Computed properties of LiNaPb2BrCl5 (P1)

LiNaPb2BrCl5 was modelled from LiAgPb2Cl6 (R3) by replacing Ag by Na, then replacing 16.7% of the Cl by Br in an ordered pattern.

How was it computed?
Structure relaxed by HSE06 in the program VASP. Relaxed separately: r2SCAN (VASP).

Computing times, on virtual CPUs of a shared Intel Xeon server
Method | k-points | One run
HSE06 (VASP) | 2×2×2 | 4.2 min on 8 CPUs
r2SCAN (VASP) | 5×5×5 | 4.2 min on 16 CPUs
One run is the wall time to compute the 10-atom cell from scratch, at fixed geometry with those k-points, plus any analysis of its bands, orbitals and charges, which differs between methods. Semilocal runs correct the energies, forces and stresses of HSE06 (VASP) for a coarse k-mesh, and a single run's time leaves them out.

Spin-orbit coupling is left out of the properties listed below, though the crystal holds Pb. The formation energy's elemental references include the Br2 molecule. The HSE06 k-mesh is coarse, which can put its gap about 0.05 eV off.

Where are the atoms?
The crystal is triclinic (P1). Its primitive cell in JSON:
{"lattice_angstrom": [[3.5003, 2.1278, 6.293], [-3.6194, 2.1283, 6.3612], [-0.0592, -4.1304, 6.2857]], "species": ["Li", "Br", "Cl", "Cl", "Cl", "Cl", "Cl", "Na", "Pb", "Pb"], "fractional": [[0.9948, 0.9797, 0.0149], [0.1205, 0.3494, 0.7391], [0.3551, 0.7149, 0.1202], [0.7305, 0.1198, 0.3517], [0.8736, 0.64, 0.204], [0.6338, 0.2108, 0.873], [0.1997, 0.8773, 0.6271], [0.5082, 0.5089, 0.4931], [0.7948, 0.8134, 0.7957], [0.305, 0.3017, 0.2971]]}

What does the calculation predict?
Property | Method and value
Band gap (eV) | HSE06 gives 4.56, r2SCAN gives 4.16
Formation energy (eV/atom) | HSE06 gives −1.458, r2SCAN gives −1.608
Volume per atom (Å³) | HSE06 gives 28.13, r2SCAN gives 27.25

In HSE06 the gap is indirect; the valence edge is mainly Cl p and Pb s; the conduction edge is mainly Pb p.

What is known of its stability?
At 0 K, the machine-learned potential PET-OMat-S+D3(BJ) finds no imaginary vibration in a supercell of 80 atoms.